Relaxed structures: Ti2N

Films of Ti2N were cut with (001), (100), (110) or (101) faces. Each has the bulk's composition, and bare surfaces. The in-plane lattice was held at the bulk's, and all atoms relaxed.

The (100) surface of Ti2N (I41/amd), 10.3 Å film, relaxed in PBEsol:
30
Lattice="4.106 0 0 0 8.7749 0 0 0 21.2118" pbc="T T F"
N 2.053 4.377 6.395
N 0 6.591 6.395
Ti 2.053 2.353 6.581
Ti 0 4.582 6.619
Ti 2.053 6.386 6.619
Ti 0 8.615 6.581
Ti 2.053 0.156 8.534
Ti 0 2.038 8.534
N 2.053 2.207 8.569
Ti 2.053 4.253 8.559
Ti 0 6.716 8.559
N 0 8.761 8.569
Ti 2.053 2.363 10.606
N 2.053 4.387 10.606
Ti 0 4.548 10.606
Ti 2.053 6.421 10.606
N 0 6.582 10.606
Ti 0 8.605 10.606
N 2.053 2.207 12.643
N 0 8.761 12.643
Ti 2.053 0.156 12.677
Ti 0 2.038 12.677
Ti 2.053 4.253 12.653
Ti 0 6.716 12.653
Ti 2.053 2.353 14.631
Ti 0 4.582 14.593
Ti 2.053 6.386 14.593
Ti 0 8.615 14.631
N 2.053 4.377 14.817
N 0 6.591 14.817

The (110) surface of Ti2N (I41/amd), 10.2 Å film, relaxed in PBEsol:
21
Lattice="5.2611 0.0001 0 -2.0567 4.8424 0 0 0 21.7099" pbc="T T F"
Ti 3.188 1.347 6.554
N 1.602 2.421 6.566
Ti 0.016 3.495 6.554
Ti 0.666 1.256 7.928
N -1.028 2.421 7.92
Ti 2.538 3.586 7.928
N 0 0 9.414
Ti 3.567 1.135 9.4
Ti -0.363 3.707 9.4
N 2.631 0 10.855
Ti 0.946 1.115 10.855
Ti 2.259 3.728 10.855
Ti 3.309 1.306 12.31
N 1.602 2.421 12.296
Ti -0.105 3.537 12.31
Ti 0.706 1.317 13.782
N -1.028 2.421 13.79
Ti 2.498 3.526 13.782
N 0 0 15.144
Ti 3.653 1.04 15.156
Ti -0.448 3.802 15.156

The (101) surface of Ti2N (I41/amd), 11.2 Å film, relaxed in PBEsol:
18
Lattice="5.2611 0 0 -1.6022 3.7805 0 0 0 23.0881" pbc="T T F"
Ti 3.069 3.531 6.618
N 1.053 0.446 7.283
Ti 0.271 2.345 7.576
Ti 2.703 1.145 8.212
N 2.044 3.096 8.276
Ti 0.082 0.035 9.181
Ti 1.392 2.82 10.208
Ti 4.024 1.705 11.136
N 3.079 3.535 11.093
Ti 1.118 0.474 11.952
N 0.461 2.425 11.995
Ti 2.147 3.14 12.88
Ti -0.202 2.144 13.907
N 1.496 2.864 14.812
Ti 2.439 1.034 14.876
Ti 3.268 3.615 15.512
N 4.088 1.733 15.805
Ti 0.47 2.429 16.47
